Crystal record: La3MnNi3 (Cmcm)

The starting structure is that of La3Ni3Zn (Cmcm), with Zn replaced by Mn.

VASP relaxed the atoms and the lattice in PBE, with PBE PAW potentials (Mn_pv, Ni_pv, La), a 520 eV cutoff, Gaussian smearing of 0.1 eV and 5×4×2 k-points along the computed cell's own vectors. The spins are collinear and spin–orbit coupling is left out, so no moment has an orbital part. An atom's moment is the part within a sphere round it, so the atoms' moments needn't add up to the cell's. In a test, such moments on V to Ni lay typically 0.2 to 0.4 μB from measured ordered moments. In a test, a search of spin orders like the one below ended with antiparallel spins for three in four known antiferromagnets, and with parallel ones for seven in eight ferromagnets.

Computing times, on virtual CPUs of a shared server
Method | k-points | Work | Runs | Total CPU time
PBE (VASP) | 5×4×2 | 1 cell of 28 atoms, relaxed | 12 | 46 h
A total includes any relaxation, mostly from another method's geometry, and further runs for band edges, spin states, other properties or references, whose cells and meshes can differ.

The PBE formation energy is against the pure elements, each relaxed by the same method, and has no fitted corrections. In a test on known compounds, such values lay typically 0.05 eV per atom from measured enthalpies, and over 0.18 in one case of ten. It doesn't show whether the crystal is stable against other compounds.

The crystal is orthorhombic (Cmcm). Its 28-atom cell in JSON:
{"lattice_angstrom": [[2.0867, -5.1927, 0.0], [6.2602, 5.1927, 0.0], [0.0, 0.0, 13.7116]], "species": ["Mn", "Mn", "Mn", "Mn", "Ni", "Ni", "Ni", "Ni", "Ni", "Ni", "Ni", "Ni", "Ni", "Ni", "Ni", "Ni", "La", "La", "La", "La", "La", "La", "La", "La", "La", "La", "La", "La"], "fractional": [[0.0, 0.0, 0.0], [0.0, 0.0, 0.5], [0.5, 0.5, 0.0], [0.5, 0.5, 0.5], [0.5478, 0.1507, 0.75], [0.9522, 0.3493, 0.25], [0.1536, 0.2821, 0.4165], [0.3464, 0.2179, 0.5835], [0.3464, 0.2179, 0.9165], [0.1536, 0.2821, 0.0835], [0.0478, 0.6507, 0.75], [0.4522, 0.8493, 0.25], [0.6536, 0.7821, 0.4165], [0.8464, 0.7179, 0.5835], [0.8464, 0.7179, 0.9165], [0.6536, 0.7821, 0.0835], [0.922, 0.3593, 0.8956], [0.578, 0.1407, 0.1044], [0.9996, 0.0001, 0.25], [0.5004, 0.4999, 0.75], [0.578, 0.1407, 0.3956], [0.922, 0.3593, 0.6044], [0.422, 0.8593, 0.8956], [0.078, 0.6407, 0.1044], [0.4996, 0.5001, 0.25], [0.0004, 0.9999, 0.75], [0.078, 0.6407, 0.3956], [0.422, 0.8593, 0.6044]]}

Spin moments in μB, in the same order of atoms:
PBE: 3.35 −3.35 −3.35 3.35 0.00 0.00 0.00 0.00 0.00 0.00 0.00 0.00 0.00 0.00 0.00 0.00 0.04 −0.04 0.00 0.00 0.04 −0.04 −0.04 0.04 0.00 0.00 −0.04 0.04

Property | Method and value
Net spin moment of the 28-atom cell | PBE gives 0.00 μB
Formation energy | PBE gives −0.219 eV/atom
Volume | PBE gives 21.23 Å³ per atom

In PBE the state given has antiparallel spins that cancel, and no gap or one of under 0.1 eV. Its spins started with sizes of 4 μB on Mn. The cell was doubled to hold this order. The crystal was first relaxed from a start with parallel spins, and two other patterns of signs were then tried at that geometry. The lower lay 20 meV per atom of Mn below the first state, so it was relaxed in its turn and is the one given. The first had parallel spins, with a net moment of 13.42 μB for this cell. An order that wasn't tried may lie lower. The relaxation kept the symmetry of the atoms and their starting spins. Any distortions of under 0.02 Å were then averaged out.